Relaxed structures: Si3C2Ge

In Si3C2Ge at 6 GPa, every Si atom was replaced by Sn or Pb. Each began in the structure of Si3C2Ge, and the atoms and the lattice relaxed at 6 GPa within its symmetry.

Si3C2Ge (P3m1), at 6 GPa, relaxed in PBEsol (VASP):
{"group": "P3m1", "cell": {"a": 3.025, "c": 18.873}, "sites": [["C", "1a", 0, 0, 0.858], ["C", "1b", "1/3", "2/3", 0.7255], ["C", "1b", "1/3", "2/3", 0.9905], ["C", "1c", "2/3", "1/3", 0.5927], ["Ge", "1a", 0, 0, 0.432], ["Ge", "1c", "2/3", "1/3", 0.1927], ["Si", "1a", 0, 0, 0.56], ["Si", "1a", 0, 0, 0.9576], ["Si", "1b", "1/3", "2/3", 0.0903], ["Si", "1b", "1/3", "2/3", 0.8248], ["Si", "1c", "2/3", "1/3", 0.3297], ["Si", "1c", "2/3", "1/3", 0.6923]]}

Si3C2Ge (P3m1), at 6 GPa, relaxed in r2SCAN (VASP):
{"group": "P3m1", "cell": {"a": 3.03, "c": 18.906}, "sites": [["C", "1a", 0, 0, 0.8576], ["C", "1b", "1/3", "2/3", 0.7256], ["C", "1b", "1/3", "2/3", 0.9897], ["C", "1c", "2/3", "1/3", 0.5933], ["Ge", "1a", 0, 0, 0.433], ["Ge", "1c", "2/3", "1/3", 0.1914], ["Si", "1a", 0, 0, 0.5608], ["Si", "1a", 0, 0, 0.9571], ["Si", "1b", "1/3", "2/3", 0.0894], ["Si", "1b", "1/3", "2/3", 0.8247], ["Si", "1c", "2/3", "1/3", 0.3309], ["Si", "1c", "2/3", "1/3", 0.6927]]}

Sn3C2Ge (P3m1), at 6 GPa, relaxed in PBEsol (VASP):
{"group": "P3m1", "cell": {"a": 3.462, "c": 21.03}, "sites": [["C", "1a", 0, 0, 0.861], ["C", "1b", "1/3", "2/3", 0.7238], ["C", "1b", "1/3", "2/3", 0.9984], ["C", "1c", "2/3", "1/3", 0.5865], ["Ge", "1a", 0, 0, 0.4247], ["Ge", "1c", "2/3", "1/3", 0.1936], ["Sn", "1a", 0, 0, 0.55], ["Sn", "1a", 0, 0, 0.9632], ["Sn", "1b", "1/3", "2/3", 0.1013], ["Sn", "1b", "1/3", "2/3", 0.8258], ["Sn", "1c", "2/3", "1/3", 0.3295], ["Sn", "1c", "2/3", "1/3", 0.6884]]}

Sn3C2Ge (P3m1), at 6 GPa, relaxed in r2SCAN (VASP):
{"group": "P3m1", "cell": {"a": 3.517, "c": 20.929}, "sites": [["C", "1a", 0, 0, 0.8605], ["C", "1b", "1/3", "2/3", 0.7229], ["C", "1b", "1/3", "2/3", 0.9984], ["C", "1c", "2/3", "1/3", 0.5853], ["Ge", "1a", 0, 0, 0.4249], ["Ge", "1c", "2/3", "1/3", 0.1859], ["Sn", "1a", 0, 0, 0.5497], ["Sn", "1a", 0, 0, 0.9639], ["Sn", "1b", "1/3", "2/3", 0.1019], ["Sn", "1b", "1/3", "2/3", 0.826], ["Sn", "1c", "2/3", "1/3", 0.3385], ["Sn", "1c", "2/3", "1/3", 0.6883]]}

Pb3C2Ge (P3m1), at 6 GPa, relaxed in PBEsol (VASP):
{"group": "P3m1", "cell": {"a": 3.593, "c": 21.757}, "sites": [["C", "1a", 0, 0, 0.8617], ["C", "1b", "1/3", "2/3", 0.0015], ["C", "1b", "1/3", "2/3", 0.723], ["C", "1c", "2/3", "1/3", 0.5841], ["Ge", "1a", 0, 0, 0.422], ["Ge", "1c", "2/3", "1/3", 0.1962], ["Pb", "1a", 0, 0, 0.5462], ["Pb", "1a", 0, 0, 0.9649], ["Pb", "1b", "1/3", "2/3", 0.105], ["Pb", "1b", "1/3", "2/3", 0.8256], ["Pb", "1c", "2/3", "1/3", 0.3294], ["Pb", "1c", "2/3", "1/3", 0.6866]]}

Pb3C2Ge (P3m1), at 6 GPa, relaxed in r2SCAN (VASP):
{"group": "P3m1", "cell": {"a": 3.649, "c": 21.681}, "sites": [["C", "1a", 0, 0, 0.8618], ["C", "1b", "1/3", "2/3", 0.0025], ["C", "1b", "1/3", "2/3", 0.7226], ["C", "1c", "2/3", "1/3", 0.5831], ["Ge", "1a", 0, 0, 0.4214], ["Ge", "1c", "2/3", "1/3", 0.1905], ["Pb", "1a", 0, 0, 0.5457], ["Pb", "1a", 0, 0, 0.966], ["Pb", "1b", "1/3", "2/3", 0.1062], ["Pb", "1b", "1/3", "2/3", 0.8262], ["Pb", "1c", "2/3", "1/3", 0.3334], ["Pb", "1c", "2/3", "1/3", 0.6867]]}
